Computed properties of Ca4SnP (P4/mmm)

Ca4SnP was derived from Sr4SnP (P4/mmm) by replacing Sr by Ca.

How was it computed?
The geometry is from r2SCAN (our DFT code, 500 eV cutoff) under symmetry constraints. Values from PBEsol (our DFT code) follow a separate relaxation.

Computing times, on virtual CPUs of a shared AMD EPYC server
Method | k-points | One run
r2SCAN (our DFT code) | 7×7×5 | 34 s on 1 CPU
PBEsol (our DFT code) | 7×7×5 | 18 s on 1 CPU
MS1 (VASP) | 7×7×5 | not given
MS2 (VASP) | 7×7×5 | not given
HSE06 (our DFT code) | 6×6×4 | 56 s on 2 CPUs
HSE12+SOC (our DFT code) | 6×6×4 | 2.7 min on 8 CPUs
One run is the wall time to compute the 6-atom cell from scratch, at fixed geometry with those k-points, plus any analysis of its bands, orbitals and charges, which differs between methods.

The formation energy's elemental references include orthorhombic P. The plasma energy is the unscreened one, from the bands' slopes on the Fermi surface, which was sampled on a fine grid of its own, and not on the k-mesh. It is not the plasmon's energy, which is shifted by transitions between bands. Among metals that have been measured, Drude fits to optical data mostly come within 10% of such values for simple and noble metals. They are up to about 40% lower for transition metals and their compounds, and lower still for strongly correlated ones. The mean over directions is a root mean square. The resistivity is only the part that phonons cause in a perfect, ordered crystal, by the Boltzmann equation with harmonic phonons and no thermal expansion. In tests, half of 74 compounds measured 1.1 to 2 times r2SCAN's value, or 1.2 to 2.1 times PBEsol's, in part from their defects. A quarter measured more, carbides often several times as much, and a few about a third less than was computed. The mean over directions is the inverse of the mean conductivity, and is near a polycrystal's value.

Where are the atoms?
The crystal is tetragonal (P4/mmm). Its primitive cell in fractional coordinates:
a, b, c = 5.073, 5.073, 7.194 Å; α, β, γ = 90°, 90°, 90°
P 0.5 0.5 0.5
Ca 0 0.5 0.2643
Ca 0 0.5 0.7357
Ca 0.5 0 0.2643
Ca 0.5 0 0.7357
Sn 0 0 0

What is known of its stability?
At 0 K, r2SCAN finds no imaginary vibration in a supercell of 48 atoms.

What does the calculation predict?
Method | Formation energy (eV/atom) | Volume per atom (Å³) | Resistivity from phonons at 300 K (mean over directions), in μΩ cm | Drude plasma energy (mean over directions), in eV
r2SCAN | −0.883 | 30.85 | 44.3 | 2.44
PBEsol | −0.771 | 30.00 | 34.8 | 2.37

It has no band gap in r2SCAN, and the states at the Fermi level are mainly Ca d. It has none in HSE06 or HSE12+SOC either.